MnNi2Al (P4/mmm)

MnNi2Al was modelled from MnPt2Al (Cmmm) by replacing Pt by Ni.

PBEsol: plane-wave DFT (VASP), gave the structure
PET-OMat-S: machine-learned potential, relaxed for itself
r2SCAN: meta-GGA DFT (our DFT code), relaxed for itself
EV93: DFT with a GGA for band gaps (VASP), at the PBEsol geometry

Computing times, on virtual CPUs of a shared AMD EPYC server
Method | k-points | One run
PBEsol (VASP) | 9×9×14 | not given
EV93 (VASP) | 9×9×14 | not given
r2SCAN (our DFT code) | 9×9×14 | 42 s on 1 CPU
RPA@PBEsol (VASP) | n/a | not given
PET-OMat-S | n/a | under 1 s on 1 CPU
PBEsol+DMFT (w2dynamics) | 16×14×14 | not given
One run is the wall time to compute the 4-atom cell from scratch, at fixed geometry with those k-points, plus any analysis of its bands, orbitals and charges, which differs between methods. The RPA's time for a cell covers about twenty starts of its program, on the primitive cell and several k-meshes, which count as one run. DMFT's k-points and times are for primitive cells, which can have fewer atoms, and one run covers its bands and all the iterations of its loop.

The cell's proportions changed by 56% as it relaxed. The formation energy's elemental references include antiferromagnetic fcc Mn. EV93 is Engel and Vosko's GGA, whose exchange was fitted to atoms' potentials and not to energies. The density of states is a broadened average over interpolated bands, and can be 20% or more from the value at the Fermi level itself. Bulk MnNi2Al was computed with parallel spins. At its relaxed geometry under PBEsol, one antiparallel start ends within 15 meV per magnetic atom, so the true order is left open.

The crystal is tetragonal, P4/mmm (No. 123), with a = 3.760 Å, c = 3.306 Å. Its sites are Al 1b (0, 0, 1/2); Mn 1d (1/2, 1/2, 1/2); Ni 2f (0, 1/2, 0).

At 0 K, PBEsol finds no imaginary vibration at the zone centre. The RPA's numerical error is about 5 meV per atom in a crystal with a clear gap and 15 in one without (40 in a magnetic metal), or at times three times that, so it doesn't resolve smaller differences. Its formation energies count from magnetic elements whose own energies can be 0.1 to 0.2 eV per atom off. In RPA@PBEsol (VASP), at the PBEsol geometry and so with some strain energy, this crystal's formation energy from the elements is −0.395 eV/atom.

Property | PBEsol | PET-OMat-S | r2SCAN | EV93
Formation energy (eV/atom) | −0.353 | −0.383 | −0.490 | n/a
Spin moment per atom (μB) | 1.05 | n/a | 1.18 | 1.08
Volume per atom (Å³) | 11.68 | 12.13 | 12.00 | n/a
Bulk modulus (GPa) | 176 | 156 | 167 | n/a
Density of states at E_F (states/eV per atom) | 0.51 | n/a | 0.34 | 0.40
Shear modulus (GPa) | 80 | 54 | 87 | n/a
Debye temperature from elasticity (K) | 493 | 410 | 516 | n/a

It has no band gap in PBEsol, and the states at the Fermi level are mainly Ni d and Mn d. The hybrid HSE06 in our DFT code has no result, as it relaxes the crystal to another structure. Dynamical mean-field theory (PBEsol+DMFT in w2dynamics; U = 6 eV and J = 0.76 eV on Mn d; U = 8.5 eV and J = 0.93 eV on Ni d) describes the paramagnet at 600 K. Such results depend on U and J. The paramagnet is a bad metal, in which d electrons of Mn scatter too strongly to form quasiparticles, so it has no mass enhancement. It has unscreened d moments of up to 3.3 μB.

A sample of this composition has been made, with a cell that fits Pm-3m (Acet et al., 2002).